Computed properties of RbCs2As (Fm-3m)

RbCs2As was built from RbNa2As (Fm-3m) by replacing Na by Cs.

How was it computed?
PBEsol: plane-wave DFT (Quantum ESPRESSO), gave the structure
HSE06: hybrid DFT (VASP), relaxed for itself
PET-MAD-S 1.6: machine-learned potential, relaxed for itself
r2SCAN: meta-GGA DFT (VASP), relaxed for itself

Computing times, on virtual CPUs of a shared Intel Xeon server
Method | k-points | One run
PBEsol (Quantum ESPRESSO) | 6×6×6 | 2 min on 1 CPU
r2SCAN (VASP) | 6×6×6 | not given
r2SCANh (VASP) | 3×3×3 | not given
HSE06 (VASP) | 3×3×3 | not given
PET-MAD-S 1.6 | n/a | under 1 s on 1 CPU
One run is the wall time to compute the 4-atom cell from scratch, at fixed geometry with those k-points, plus any analysis of its bands, orbitals and charges, which differs between methods. Semilocal runs correct the energies, forces and stresses of r2SCANh (VASP) and HSE06 (VASP) for a coarse k-mesh, and a single run's time leaves them out.

A machine-learned potential finds that this structure, once disturbed, distorts and gains at least 48 meV per atom. The HSE06 k-mesh is coarse, which can put its gap about 0.05 eV off.

What does the calculation predict?
Property | PBEsol | HSE06 | PET-MAD-S 1.6 | r2SCAN
Band gap (eV) | 0.39 | 0.84 | n/a | 0.80
Formation energy (eV/atom) | −0.232 | −0.216 | −0.345 | −0.348
Volume per atom (Å³) | 39.88 | 42.86 | 41.62 | 42.21
Bulk modulus (GPa) | 13 | n/a | n/a | n/a
Harmonic-mean electron mass (m_e) | 0.155 | 0.173 | n/a | 0.189
Harmonic-mean hole mass (m_e) | 0.78 | 0.93 | n/a | 0.96
Shear modulus (GPa) | 4 | n/a | n/a | n/a
Highest TO phonon at Γ (cm⁻¹) | 84 | n/a | 89 | 84

In PBEsol the gap is indirect; the valence edge is mainly As p; the conduction edge is mainly Cs s, Rb s and As s. The hybrid r2SCANh in the program VASP disagrees on the band gap, giving 1.17 eV.

What is known of its stability?
At 0 K, PBEsol finds no imaginary vibration at the zone centre, though r2SCAN finds almost no stiffness against one strain.

Where are the atoms?
{"space_group": "Fm-3m (No. 225)", "abc_angstrom": [8.609, 8.609, 8.609], "angles": [90, 90, 90], "sites": [["Cs", "8c", 0.25, 0.25, 0.25], ["As", "4b", 0, 0, 0.5], ["Rb", "4a", 0, 0, 0]]}